Relaxed structures: FeNi7

In FeNi7, every Fe atom was replaced by Mn or Ru. Each began in the structure of FeNi7, and the atoms and the lattice relaxed within its symmetry.

FeNi7 (Fm-3m), spin-polarized, relaxed in HSE06:
{"group": "Fm-3m", "cell": {"a": 7.081}, "sites": [["Fe", "4a", 0, 0, 0], ["Ni", "4b", 0, 0, 0.5], ["Ni", "24d", 0, 0.25, 0.25]]}

RuNi7 (Fm-3m), spin-polarized, relaxed in HSE06:
{"group": "Fm-3m", "cell": {"a": 7.161}, "sites": [["Ni", "4b", 0, 0, 0.5], ["Ni", "24d", 0, 0.25, 0.25], ["Ru", "4a", 0, 0, 0]]}
